Computed properties of BiSb2AsSeTe5 (Cm)

BiSb2AsSeTe5 was built from BiSb3SeTe5 (Cm; itself made from Sb2Te3 by substitution) by replacing 33.3% of the Sb by As in an ordered pattern.

PBE+D3(BJ): plane-wave DFT (VASP), gave the structure
HSE06@PBE: hybrid DFT (GPAW), at the PBE+D3(BJ) geometry
PET-MAD-S 1.6+D3(BJ): machine-learned potential, relaxed for itself

Computing times, on virtual CPUs of a shared server
Method | k-points | One run
PBE+D3(BJ) (VASP) | 6×4×6 | not given
r2SCAN+D3(BJ) (VASP) | 6×4×6 | not given
HSE06@PBE (GPAW) | 3×2×3 | 2.5 min on 4 CPUs
PET-MAD-S 1.6+D3(BJ) | n/a | under 1 s on 1 CPU
One run is the wall time to compute the 10-atom cell from scratch, at fixed geometry with those k-points, plus any analysis of its bands, orbitals and charges, which differs between methods.

The HSE06@PBE k-mesh misses a band edge, which was reached by a step of 0.11 eV along the PBE+D3(BJ) bands. Spin-orbit coupling is left out of the properties listed below, though the crystal holds Bi and Te.

Property | Method and value
Band gap (eV) | HSE06@PBE gives 0.05
Formation energy (eV/atom) | PBE+D3(BJ) gives −0.112, PET-MAD-S 1.6+D3(BJ) gives −0.137
Volume per atom (Å³) | PBE+D3(BJ) gives 30.17, PET-MAD-S 1.6+D3(BJ) gives 31.33

r2SCAN+D3(BJ) in the program VASP disagrees on the band gap, giving 0.36 eV.

At 0 K, PET-MAD-S 1.6+D3(BJ) finds it unstable, with imaginary vibration at the zone centre (down to 65i cm⁻¹). Its PBE+D3(BJ) energy of mixing from BiSb3SeTe5 and BiAs3SeTe5 in the Cm structure is +13 meV/atom.

The crystal is monoclinic (Cm). Its primitive cell in POSCAR format:
BiSb2AsSeTe5
1.0
0 4.1985 0
-0.8117 0 7.2337
9.9346 -2.0992 -0.0021
Se As Sb Te Bi
1 1 2 5 1
Direct
0.3293 0.1308 0.6587
0.9005 0.3006 0.801
0.3957 0.8128 0.7914
0.0999 0.6961 0.1998
0.1892 0.3945 0.3785
0.9945 0.9981 0.9891
0.6888 0.8864 0.3776
0.8159 0.5882 0.6317
0.4898 0.4924 0.9795
0.5964 0.2001 0.1927